Relaxed structures: TiCr2

In TiCr2, one Cr atom in 16 was replaced by Ru, Ta or Ir. All runs used one cell of 24 atoms, in which the atoms and the lattice relaxed.

Ru substituting for Cr in TiCr2 (Fd-3m), 1 in 16, relaxed in r2SCAN (VASP):
{"group": "R-3m", "cell": {"a": 9.628, "c": 11.906}, "sites": [["Cr", "9d", 0, 0.5, 0.5], ["Cr", "18f", 0, 0.2497, 0], ["Cr", "18h", 0.0845, 0.1689, 0.6705], ["Ru", "3b", 0, 0, 0.5], ["Ti", "6c", 0, 0, 0.1245], ["Ti", "18h", 0.0007, 0.5003, 0.8748]]}

Ru substituting for Cr in TiCr2 (Fd-3m), 1 in 16, relaxed in PBEsol (VASP):
{"group": "R-3m", "cell": {"a": 9.581, "c": 11.842}, "sites": [["Cr", "9d", 0, 0.5, 0.5], ["Cr", "18f", 0, 0.2497, 0], ["Cr", "18h", 0.0843, 0.1685, 0.6703], ["Ru", "3b", 0, 0, 0.5], ["Ti", "6c", 0, 0, 0.1246], ["Ti", "18h", 0.0007, 0.5004, 0.8748]]}

Ru substituting for Cr in TiCr2 (Fd-3m), 1 in 16, relaxed in MS-B86bl (VASP):
{"group": "R-3m", "cell": {"a": 9.621, "c": 11.914}, "sites": [["Cr", "9d", 0, 0.5, 0.5], ["Cr", "18f", 0, 0.2498, 0], ["Cr", "18h", 0.0845, 0.169, 0.6707], ["Ru", "3b", 0, 0, 0.5], ["Ti", "6c", 0, 0, 0.1243], ["Ti", "18h", 0.0005, 0.5003, 0.8747]]}

Ta substituting for Cr in TiCr2 (Fd-3m), 1 in 16, relaxed in r2SCAN (VASP):
{"group": "R-3m", "cell": {"a": 9.677, "c": 11.983}, "sites": [["Cr", "9d", 0, 0.5, 0.5], ["Cr", "18f", 0, 0.2487, 0], ["Cr", "18h", 0.0858, 0.1715, 0.6731], ["Ta", "3b", 0, 0, 0.5], ["Ti", "6c", 0, 0, 0.1233], ["Ti", "18h", 0.0041, 0.502, 0.8751]]}

Ta substituting for Cr in TiCr2 (Fd-3m), 1 in 16, relaxed in PBEsol (VASP):
{"group": "R-3m", "cell": {"a": 9.625, "c": 11.92}, "sites": [["Cr", "9d", 0, 0.5, 0.5], ["Cr", "18f", 0, 0.2488, 0], ["Cr", "18h", 0.0853, 0.1706, 0.673], ["Ta", "3b", 0, 0, 0.5], ["Ti", "6c", 0, 0, 0.1232], ["Ti", "18h", 0.004, 0.502, 0.8751]]}

Ta substituting for Cr in TiCr2 (Fd-3m), 1 in 16, relaxed in MS-B86bl (VASP):
{"group": "R-3m", "cell": {"a": 9.668, "c": 11.985}, "sites": [["Cr", "9d", 0, 0.5, 0.5], ["Cr", "18f", 0, 0.2489, 0], ["Cr", "18h", 0.0857, 0.1714, 0.6729], ["Ta", "3b", 0, 0, 0.5], ["Ti", "6c", 0, 0, 0.1226], ["Ti", "18h", 0.0049, 0.5024, 0.8749]]}

Ir substituting for Cr in TiCr2 (Fd-3m), 1 in 16, relaxed in r2SCAN (VASP):
{"group": "R-3m", "cell": {"a": 9.616, "c": 11.958}, "sites": [["Cr", "9d", 0, 0.5, 0.5], ["Cr", "18f", 0, 0.2498, 0], ["Cr", "18h", 0.0847, 0.1693, 0.6721], ["Ir", "3b", 0, 0, 0.5], ["Ti", "6c", 0, 0, 0.1242], ["Ti", "18h", 0.0001, 0.5, 0.8747]]}

Ir substituting for Cr in TiCr2 (Fd-3m), 1 in 16, relaxed in PBEsol (VASP):
{"group": "R-3m", "cell": {"a": 9.569, "c": 11.899}, "sites": [["Cr", "9d", 0, 0.5, 0.5], ["Cr", "18f", 0, 0.2497, 0], ["Cr", "18h", 0.0844, 0.1688, 0.6719], ["Ir", "3b", 0, 0, 0.5], ["Ti", "6c", 0, 0, 0.1241], ["Ti", "18h", 0.0001, 0.5, 0.8746]]}

Ir substituting for Cr in TiCr2 (Fd-3m), 1 in 16, relaxed in MS-B86bl (VASP):
{"group": "R-3m", "cell": {"a": 9.612, "c": 11.947}, "sites": [["Cr", "9d", 0, 0.5, 0.5], ["Cr", "18f", 0, 0.2499, 0], ["Cr", "18h", 0.0846, 0.1692, 0.672], ["Ir", "3b", 0, 0, 0.5], ["Ti", "6c", 0, 0, 0.124], ["Ti", "18h", 0.0008, 0.5004, 0.1255]]}
